Relaxed structures: LiBa3N

One point defect at a time was put into LiBa3N: Li vacancy; N vacancy. The perfect cell has 30 atoms. Its lattice was held, and the atoms relaxed.

LiBa3N (P63/mmc), relaxed in PBEsol (VASP):
{"group": "P6_3/mmc", "cell": {"a": 8.106, "c": 6.739}, "sites": [["Ba", "6h", 0.1474, 0.2948, 0.75], ["Li", "2c", "1/3", "2/3", 0.25], ["N", "2a", 0, 0, 0]]}

A neutral Li vacancy in LiBa3N (P63/mmc), 30-atom cell, relaxed in r2SCAN (VASP):
{"group": "R32", "cell": {"a": 14.328, "c": 20.617}, "sites": [["Ba", "9d", 0, 0.4793, 0], ["Ba", "9e", 0, 0.1875, 0.5], ["Ba", "18f", 0.0011, 0.4805, 0.6677], ["Ba", "18f", 0.002, 0.1883, 0.8312], ["Li", "6c", 0, 0, 0.3376], ["Li", "9e", 0, 0.6667, 0.5], ["N", "18f", 0.0011, 0.336, 0.5835]]}

A neutral Li vacancy in LiBa3N (P63/mmc), 30-atom cell, relaxed in PBEsol (VASP):
{"group": "R32", "cell": {"a": 14.04, "c": 20.216}, "sites": [["Ba", "9d", 0, 0.4807, 0], ["Ba", "9e", 0, 0.1858, 0.5], ["Ba", "18f", 0.0004, 0.4813, 0.6673], ["Ba", "18f", 0.0011, 0.1867, 0.8316], ["Li", "6c", 0, 0, 0.3339], ["Li", "9e", 0, 0.667, 0.5], ["N", "18f", 0.0009, 0.3324, 0.9168]]}

A neutral N vacancy in LiBa3N (P63/mmc), 30-atom cell, relaxed in r2SCAN (VASP):
{"group": "R-3", "cell": {"a": 14.328, "c": 20.617}, "sites": [["Ba", "18f", 0.0005, 0.147, 0.4176], ["Ba", "18f", 0.0017, 0.8536, 0.2528], ["Ba", "18f", 0.002, 0.8451, 0.9073], ["Li", "18f", 0.0001, 0.3337, 0.5824], ["N", "3b", 0, 0, 0.5], ["N", "6c", 0, 0, 0.1634], ["N", "6c", 0, 0, 0.3331]]}

A neutral N vacancy in LiBa3N (P63/mmc), 30-atom cell, relaxed in PBEsol (VASP):
{"group": "R-3", "cell": {"a": 14.04, "c": 20.216}, "sites": [["Ba", "18f", 0.0005, 0.1481, 0.4172], ["Ba", "18f", 0.0013, 0.8439, 0.9089], ["Ba", "18f", 0.0015, 0.8525, 0.2515], ["Li", "18f", 0.0002, 0.3357, 0.5823], ["N", "3b", 0, 0, 0.5], ["N", "6c", 0, 0, 0.1631], ["N", "6c", 0, 0, 0.333]]}
